Relaxed structures: BaMgPd2Zn2

Biaxial strain was applied to BaMgPd2Zn2 in the (11-20) plane. Positive strain is tensile. The atoms and the rest of the lattice relaxed, so that the only stress is the imposed one.

BaMgPd2Zn2 (P-3m1), relaxed in r2SCAN (our DFT code):
{"group": "P-3m1", "cell": {"a": 4.431, "c": 7.587}, "sites": [["Ba", "1a", 0, 0, 0], ["Mg", "1b", 0, 0, 0.5], ["Pd", "2d", "1/3", "2/3", 0.329], ["Zn", "2d", "1/3", "2/3", 0.6737]]}

BaMgPd2Zn2 (P-3m1), relaxed in PBEsol (our DFT code):
{"group": "P-3m1", "cell": {"a": 4.414, "c": 7.409}, "sites": [["Ba", "1a", 0, 0, 0], ["Mg", "1b", 0, 0, 0.5], ["Pd", "2d", "1/3", "2/3", 0.3241], ["Zn", "2d", "1/3", "2/3", 0.6752]]}

BaMgPd2Zn2 (P-3m1), relaxed in LDA (VASP):
{"group": "P-3m1", "cell": {"a": 4.363, "c": 7.318}, "sites": [["Ba", "1a", 0, 0, 0], ["Mg", "1b", 0, 0, 0.5], ["Pd", "2d", "1/3", "2/3", 0.3223], ["Zn", "2d", "1/3", "2/3", 0.6747]]}

BaMgPd2Zn2 (P-3m1), relaxed in GAM (VASP):
{"group": "P-3m1", "cell": {"a": 4.632, "c": 7.476}, "sites": [["Ba", "1a", 0, 0, 0], ["Mg", "1b", 0, 0, 0.5], ["Pd", "2d", "1/3", "2/3", 0.3162], ["Zn", "2d", "1/3", "2/3", 0.6741]]}

BaMgPd2Zn2 (P-3m1), relaxed in r2SCAN+SOC (our DFT code):
{"group": "P-3m1", "cell": {"a": 4.431, "c": 7.583}, "sites": [["Ba", "1a", 0, 0, 0], ["Mg", "1b", 0, 0, 0.5], ["Pd", "2d", "1/3", "2/3", 0.3289], ["Zn", "2d", "1/3", "2/3", 0.6738]]}

BaMgPd2Zn2 (P-3m1), relaxed in HSE06 (our DFT code):
{"group": "P-3m1", "cell": {"a": 4.484, "c": 7.571}, "sites": [["Ba", "1a", 0, 0, 0], ["Mg", "1b", 0, 0, 0.5], ["Pd", "2d", "1/3", "2/3", 0.3285], ["Zn", "2d", "1/3", "2/3", 0.6728]]}

BaMgPd2Zn2 (P-3m1), relaxed in WC (SIESTA):
{"group": "P-3m1", "cell": {"a": 4.423, "c": 7.407}, "sites": [["Ba", "1a", 0, 0, 0], ["Mg", "1b", 0, 0, 0.5], ["Pd", "2d", "1/3", "2/3", 0.3234], ["Zn", "2d", "1/3", "2/3", 0.676]]}

BaMgPd2Zn2 (P-3m1), -0.5% biaxial strain in the (11-20) plane, relaxed in r2SCAN (our DFT code):
{"group": "C2/m", "cell": {"a": 7.638, "b": 4.454, "c": 7.545, "beta": 90.0}, "sites": [["Ba", "2a", 0, 0, 0], ["Mg", "2c", 0, 0, 0.5], ["Pd", "4i", 0.1678, 0.5, 0.6723], ["Zn", "4i", 0.1665, 0.5, 0.3265]]}

BaMgPd2Zn2 (P-3m1), -0.5% biaxial strain in the (11-20) plane, relaxed in PBEsol (our DFT code):
{"group": "C2/m", "cell": {"a": 7.607, "b": 4.433, "c": 7.372, "beta": 90.0}, "sites": [["Ba", "2a", 0, 0, 0], ["Mg", "2c", 0, 0, 0.5], ["Pd", "4i", 0.1678, 0.5, 0.6768], ["Zn", "4i", 0.1666, 0.5, 0.3245]]}

BaMgPd2Zn2 (P-3m1), -0.5% biaxial strain in the (11-20) plane, relaxed in r2SCAN+SOC (our DFT code):
{"group": "C2/m", "cell": {"a": 7.637, "b": 4.453, "c": 7.543, "beta": 90.0}, "sites": [["Ba", "2a", 0, 0, 0], ["Mg", "2c", 0, 0, 0.5], ["Pd", "4i", 0.1678, 0.5, 0.6723], ["Zn", "4i", 0.1665, 0.5, 0.3263]]}

BaMgPd2Zn2 (P-3m1), -0.5% biaxial strain in the (11-20) plane, relaxed in HSE06 (our DFT code):
{"group": "C2/m", "cell": {"a": 7.728, "b": 4.506, "c": 7.534, "beta": 90.0}, "sites": [["Ba", "2a", 0, 0, 0], ["Mg", "2c", 0, 0, 0.5], ["Pd", "4i", 0.1682, 0.5, 0.6725], ["Zn", "4i", 0.1664, 0.5, 0.3271]]}

BaMgPd2Zn2 (P-3m1), -0.5% biaxial strain in the (11-20) plane, relaxed in WC (SIESTA):
{"group": "C2/m", "cell": {"a": 7.622, "b": 4.443, "c": 7.369, "beta": 90.0}, "sites": [["Ba", "2a", 0, 0, 0], ["Mg", "2c", 0, 0, 0.5], ["Pd", "4i", 0.1673, 0.5, 0.6768], ["Zn", "4i", 0.1669, 0.5, 0.3233]]}

BaMgPd2Zn2 (P-3m1), +0.5% biaxial strain in the (11-20) plane, relaxed in r2SCAN (our DFT code):
{"group": "C2/m", "cell": {"a": 7.715, "b": 4.409, "c": 7.621, "beta": 90.0}, "sites": [["Ba", "2a", 0, 0, 0], ["Mg", "2c", 0, 0, 0.5], ["Pd", "4i", 0.1654, 0.5, 0.6701], ["Zn", "4i", 0.1669, 0.5, 0.3262]]}

BaMgPd2Zn2 (P-3m1), +0.5% biaxial strain in the (11-20) plane, relaxed in PBEsol (our DFT code):
{"group": "C2/m", "cell": {"a": 7.683, "b": 4.393, "c": 7.446, "beta": 90.0}, "sites": [["Ba", "2a", 0, 0, 0], ["Mg", "2c", 0, 0, 0.5], ["Pd", "4i", 0.1655, 0.5, 0.6751], ["Zn", "4i", 0.1668, 0.5, 0.3249]]}

BaMgPd2Zn2 (P-3m1), +0.5% biaxial strain in the (11-20) plane, relaxed in r2SCAN+SOC (our DFT code):
{"group": "C2/m", "cell": {"a": 7.714, "b": 4.409, "c": 7.619, "beta": 90.0}, "sites": [["Ba", "2a", 0, 0, 0], ["Mg", "2c", 0, 0, 0.5], ["Pd", "4i", 0.1654, 0.5, 0.6701], ["Zn", "4i", 0.1669, 0.5, 0.3262]]}

BaMgPd2Zn2 (P-3m1), +0.5% biaxial strain in the (11-20) plane, relaxed in HSE06 (our DFT code):
{"group": "C2/m", "cell": {"a": 7.806, "b": 4.464, "c": 7.61, "beta": 90.0}, "sites": [["Ba", "2a", 0, 0, 0], ["Mg", "2c", 0, 0, 0.5], ["Pd", "4i", 0.1651, 0.5, 0.6706], ["Zn", "4i", 0.1669, 0.5, 0.3273]]}

BaMgPd2Zn2 (P-3m1), +0.5% biaxial strain in the (11-20) plane, relaxed in WC (SIESTA):
{"group": "C2/m", "cell": {"a": 7.698, "b": 4.402, "c": 7.443, "beta": 90.0}, "sites": [["Ba", "2a", 0, 0, 0], ["Mg", "2c", 0, 0, 0.5], ["Pd", "4i", 0.1655, 0.5, 0.6754], ["Zn", "4i", 0.1669, 0.5, 0.3234]]}

BaMgPd2Zn2 (P-3m1), +1% biaxial strain in the (11-20) plane, relaxed in r2SCAN (our DFT code):
{"group": "C2/m", "cell": {"a": 7.753, "b": 4.386, "c": 7.659, "beta": 90.0}, "sites": [["Ba", "2a", 0, 0, 0], ["Mg", "2c", 0, 0, 0.5], ["Pd", "4i", 0.1641, 0.5, 0.6693], ["Zn", "4i", 0.1671, 0.5, 0.3264]]}

BaMgPd2Zn2 (P-3m1), +1% biaxial strain in the (11-20) plane, relaxed in PBEsol (our DFT code):
{"group": "C2/m", "cell": {"a": 7.722, "b": 4.37, "c": 7.483, "beta": 90.0}, "sites": [["Ba", "2a", 0, 0, 0], ["Mg", "2c", 0, 0, 0.5], ["Pd", "4i", 0.1642, 0.5, 0.6741], ["Zn", "4i", 0.167, 0.5, 0.325]]}

BaMgPd2Zn2 (P-3m1), +1% biaxial strain in the (11-20) plane, relaxed in LDA (VASP):
{"group": "C2/m", "cell": {"a": 7.633, "b": 4.32, "c": 7.391, "beta": 90.0}, "sites": [["Ba", "2a", 0, 0, 0], ["Mg", "2c", 0, 0, 0.5], ["Pd", "4i", 0.1641, 0.5, 0.6759], ["Zn", "4i", 0.167, 0.5, 0.3256]]}

BaMgPd2Zn2 (P-3m1), +1% biaxial strain in the (11-20) plane, relaxed in GAM (VASP):
{"group": "C2/m", "cell": {"a": 8.104, "b": 4.594, "c": 7.553, "beta": 90.0}, "sites": [["Ba", "2a", 0, 0, 0], ["Mg", "2c", 0, 0, 0.5], ["Pd", "4i", 0.1648, 0.5, 0.6817], ["Zn", "4i", 0.1672, 0.5, 0.3262]]}

BaMgPd2Zn2 (P-3m1), +1% biaxial strain in the (11-20) plane, relaxed in r2SCAN+SOC (our DFT code):
{"group": "C2/m", "cell": {"a": 7.752, "b": 4.387, "c": 7.657, "beta": 90.0}, "sites": [["Ba", "2a", 0, 0, 0], ["Mg", "2c", 0, 0, 0.5], ["Pd", "4i", 0.1642, 0.5, 0.6693], ["Zn", "4i", 0.1671, 0.5, 0.3261]]}

BaMgPd2Zn2 (P-3m1), +1% biaxial strain in the (11-20) plane, relaxed in HSE06 (our DFT code):
{"group": "C2/m", "cell": {"a": 7.845, "b": 4.445, "c": 7.647, "beta": 90.0}, "sites": [["Ba", "2a", 0, 0, 0], ["Mg", "2c", 0, 0, 0.5], ["Pd", "4i", 0.1636, 0.5, 0.6698], ["Zn", "4i", 0.1672, 0.5, 0.3277]]}

BaMgPd2Zn2 (P-3m1), +1% biaxial strain in the (11-20) plane, relaxed in WC (SIESTA):
{"group": "C2/m", "cell": {"a": 7.737, "b": 4.381, "c": 7.48, "beta": 90.0}, "sites": [["Ba", "2a", 0, 0, 0], ["Mg", "2c", 0, 0, 0.5], ["Pd", "4i", 0.1642, 0.5, 0.6746], ["Zn", "4i", 0.1673, 0.5, 0.3234]]}

BaMgPd2Zn2 (P-3m1), +1% biaxial strain in the (11-20) plane, other dimensions held, relaxed in r2SCAN (our DFT code):
{"group": "C2/m", "cell": {"a": 7.753, "b": 4.432, "c": 7.659, "beta": 90.0}, "sites": [["Ba", "2a", 0, 0, 0], ["Mg", "2c", 0, 0, 0.5], ["Pd", "4i", 0.1654, 0.5, 0.6689], ["Zn", "4i", 0.1669, 0.5, 0.327]]}

BaMgPd2Zn2 (P-3m1), +1% biaxial strain in the (11-20) plane, other dimensions held, relaxed in PBEsol (our DFT code):
{"group": "C2/m", "cell": {"a": 7.722, "b": 4.414, "c": 7.483, "beta": 90.0}, "sites": [["Ba", "2a", 0, 0, 0], ["Mg", "2c", 0, 0, 0.5], ["Pd", "4i", 0.1654, 0.5, 0.6736], ["Zn", "4i", 0.1669, 0.5, 0.3255]]}

BaMgPd2Zn2 (P-3m1), +1% biaxial strain in the (11-20) plane, other dimensions held, relaxed in r2SCAN+SOC (our DFT code):
{"group": "C2/m", "cell": {"a": 7.752, "b": 4.431, "c": 7.657, "beta": 90.0}, "sites": [["Ba", "2a", 0, 0, 0], ["Mg", "2c", 0, 0, 0.5], ["Pd", "4i", 0.1654, 0.5, 0.6688], ["Zn", "4i", 0.1669, 0.5, 0.3268]]}

BaMgPd2Zn2 (P-3m1), +1% biaxial strain in the (11-20) plane, other dimensions held, relaxed in HSE06 (our DFT code):
{"group": "C2/m", "cell": {"a": 7.845, "b": 4.484, "c": 7.647, "beta": 90.0}, "sites": [["Ba", "2a", 0, 0, 0], ["Mg", "2c", 0, 0, 0.5], ["Pd", "4i", 0.165, 0.5, 0.6693], ["Zn", "4i", 0.167, 0.5, 0.328]]}

BaMgPd2Zn2 (P-3m1), +1% biaxial strain in the (11-20) plane, other dimensions held, relaxed in WC (SIESTA):
{"group": "C2/m", "cell": {"a": 7.737, "b": 4.423, "c": 7.48, "beta": 90.0}, "sites": [["Ba", "2a", 0, 0, 0], ["Mg", "2c", 0, 0, 0.5], ["Pd", "4i", 0.1651, 0.5, 0.6736], ["Zn", "4i", 0.1672, 0.5, 0.3232]]}
